Relaxed structures: NaO3Cl

Films of NaO3Cl with (001) faces were cut to different thicknesses. Each has the bulk's composition, and bare surfaces. The in-plane lattice was held at the bulk's, and all atoms relaxed.

NaO3Cl (P21/m), relaxed in vdW-DF-C09 (SIESTA):
{"group": "P2_1/m", "cell": {"a": 4.211, "b": 5.284, "c": 6.362, "beta": 108.41}, "sites": [["Cl", "2e", 0.1249, 0.25, 0.1664], ["Na", "2e", 0.3415, 0.25, 0.692], ["O", "2e", 0.4353, 0.25, 0.0904], ["O", "4f", 0.1569, 0.0168, 0.3179]]}

The (001) surface of NaO3Cl (P21/m), 6.2 Å film, relaxed in PBEsol (VASP):
10
Lattice="4.1739 0 0 0 5.3665 0 0 0 18.2529" pbc="T T F"
O 2.481 4.025 6.526
Cl 3.879 4.025 7.007
O 4.031 2.821 7.918
O 4.031 5.229 7.918
Na 1.907 1.342 8.106
Na 4.033 4.025 10.147
O 1.909 0.138 10.335
O 1.909 2.545 10.335
Cl 2.061 1.342 11.246
O 3.458 1.342 11.727

The (001) surface of NaO3Cl (P21/m), 6.2 Å film, relaxed in vdW-DF-C09 (SIESTA):
10
Lattice="4.2146 0 0 0 5.2824 0 0 0 18.2529" pbc="T T F"
O 2.411 3.962 6.639
Cl 3.871 3.962 7.059
O 4.076 2.726 7.979
O 4.076 5.198 7.979
Na 1.937 1.321 8.058
Na 4.06 3.962 10.194
O 1.922 0.085 10.274
O 1.922 2.557 10.274
Cl 2.126 1.321 11.194
O 3.587 1.321 11.614

The (001) surface of NaO3Cl (P21/m), 12.4 Å film, relaxed in PBEsol (VASP):
20
Lattice="4.1739 0 0 0 5.3665 0 0 0 24.4703" pbc="T T F"
O 2.51 4.025 6.525
Cl 3.91 4.025 7.005
O 4.062 2.82 7.912
O 4.062 5.23 7.912
Na 1.943 1.342 8.036
Na 4.046 4.025 10.218
O 1.93 0.143 10.273
O 1.93 2.54 10.273
Cl 2.003 1.342 11.186
O 3.362 1.342 11.787
O 0.17 4.025 12.683
Cl 1.529 4.025 13.284
O 1.601 2.826 14.198
O 1.601 5.223 14.198
Na 3.66 1.342 14.252
Na 1.588 4.025 16.434
O 3.643 0.137 16.558
O 3.643 2.546 16.558
Cl 3.796 1.342 17.466
O 1.022 1.342 17.945

The (001) surface of NaO3Cl (P21/m), 12.4 Å film, relaxed in vdW-DF-C09 (SIESTA):
20
Lattice="4.2146 0 0 0 5.2824 0 0 0 24.4703" pbc="T T F"
O 2.311 3.962 6.741
Cl 3.773 3.962 7.163
Na 1.839 1.321 8.107
O 3.976 2.725 8.081
O 3.976 5.198 8.081
O 1.821 0.089 10.326
O 1.821 2.552 10.326
Na 3.958 3.962 10.34
Cl 1.987 1.321 11.245
O 3.443 1.321 11.71
O 0.123 3.962 12.76
Cl 1.579 3.962 13.226
Na 3.823 1.321 14.13
O 1.745 2.73 14.145
O 1.745 5.194 14.145
O 3.805 0.084 16.39
O 3.805 2.557 16.39
Na 1.727 3.962 16.363
Cl 4.008 1.321 17.308
O 1.255 1.321 17.729

The (001) surface of NaO3Cl (P21/m), 18.7 Å film, relaxed in PBEsol (VASP):
30
Lattice="4.1739 0 0 0 5.3665 0 0 0 30.6876" pbc="T T F"
O 2.58 4.025 6.497
Cl 3.979 4.025 6.98
O 4.129 2.82 7.888
O 4.129 5.23 7.888
Na 2.013 1.342 8.007
O 1.988 0.143 10.245
O 1.988 2.54 10.245
Na 4.109 4.025 10.197
Cl 2.06 1.342 11.158
O 3.42 1.342 11.758
O 0.212 4.025 12.668
Cl 1.569 4.025 13.277
Na 3.703 1.342 14.195
O 1.636 2.825 14.188
O 1.636 5.224 14.188
O 3.661 0.142 16.499
O 3.661 2.541 16.499
Na 1.594 4.025 16.493
Cl 3.729 1.342 17.41
O 0.912 1.342 18.02
O 1.877 4.025 18.93
Cl 3.237 4.025 19.53
O 3.309 2.826 20.442
O 3.309 5.224 20.442
Na 1.189 1.342 20.49
Na 3.285 4.025 22.68
O 1.168 0.137 22.8
O 1.168 2.547 22.8
Cl 1.318 1.342 23.708
O 2.717 1.342 24.191

The (001) surface of NaO3Cl (P21/m), 18.7 Å film, relaxed in vdW-DF-C09 (SIESTA):
30
Lattice="4.2146 0 0 0 5.2824 0 0 0 30.6876" pbc="T T F"
O 2.226 3.962 6.842
Cl 3.688 3.962 7.262
Na 1.758 1.321 8.209
O 3.893 2.725 8.18
O 3.893 5.198 8.18
O 1.729 0.088 10.419
O 1.729 2.553 10.419
Na 3.867 3.962 10.438
Cl 1.899 1.321 11.336
O 3.357 1.321 11.792
O 0.031 3.962 12.857
Cl 1.487 3.962 13.326
Na 3.737 1.321 14.19
O 1.651 2.729 14.242
O 1.651 5.194 14.242
O 3.698 0.088 16.446
O 3.698 2.553 16.446
Na 1.612 3.962 16.497
Cl 3.862 1.321 17.362
O 1.104 1.321 17.831
O 1.992 3.962 18.896
Cl 3.451 3.962 19.352
Na 1.482 1.321 20.25
O 3.62 2.73 20.268
O 3.62 5.194 20.268
O 1.456 0.084 22.508
O 1.456 2.557 22.508
Na 3.591 3.962 22.479
Cl 1.661 1.321 23.426
O 3.124 1.321 23.846
